Computed properties of Co3IrN (Pm-3m)

This crystal was modelled from Cr3IrN (Pm-3m) by replacing Cr by Fe, then replacing Fe by Co.

How was it computed?
We optimised the atoms and lattice with plane-wave PBEsol in VASP, keeping the symmetry. We then ran the hybrid HSE06 (VASP) on the result. For comparison we relaxed it with the machine-learned potential PET-OMat-S.

Computing times, on virtual CPUs of a shared Intel Xeon server
Method | k-points | One run
PBEsol (VASP) | 10×10×10 | 98 s on 1 CPU
r2SCAN (VASP) | 10×10×10 | 3.7 min on 2 CPUs
r2SCAN-L (VASP) | 10×10×10 | 18 min on 1 CPU
HSE12 (VASP) | 5×5×5 | 8.5 min on 16 CPUs
HSE06 (VASP) | 8×8×8 | 27 min on 16 CPUs
PET-OMat-S | n/a | under 1 s on 1 CPU
One run is the wall time to compute the 5-atom cell from scratch, at fixed geometry with those k-points, plus any analysis of its bands, orbitals and charges, which differs between methods. HSE06 (VASP) takes its exact exchange from every second k-point along each axis.

HSE06 tends to make a metal's bands too wide and its moments too large, so a GGA is often nearer to measurement. The density of states is a broadened average over interpolated bands, and can be 20% or more from the value at the Fermi level itself. Bulk Co3IrN was computed with parallel spins. At its relaxed geometry under PBEsol, the lower of two antiparallel starts ends about 65 meV per magnetic atom higher, and no other order was tried.

Where are the atoms?
The crystal is cubic (Pm-3m). Its primitive cell in extended XYZ format, in Å:
5
Lattice="3.7257 0 0 0 3.7257 0 0 0 3.7257" pbc="T T T"
N 1.863 1.863 1.863
Co 0 1.863 1.863
Co 1.863 0 1.863
Co 1.863 1.863 0
Ir 0 0 0

What does the calculation predict?
Formation energy (eV/atom): PBEsol gives 0.078, PET-OMat-S gives 0.132
Spin moment per atom (μB): PBEsol gives 0.93, HSE06 gives 1.35
Volume per atom (Å³): PBEsol gives 10.34, PET-OMat-S gives 10.83
Bulk modulus (GPa): PET-OMat-S gives 208
Density of states at E_F (states/eV per atom): PBEsol gives 1.36, HSE06 gives 0.25

It has no band gap in PBEsol, and the states at the Fermi level are mainly Co d and Ir d. It has none in HSE06 either. In Quantum ESPRESSO, PBEsol gives a spin moment per atom of 1.01 μB.

What is known of its stability?
At 0 K, PET-OMat-S finds a vibration that is very soft or unstable. In PBEsol it is unstable against its elements.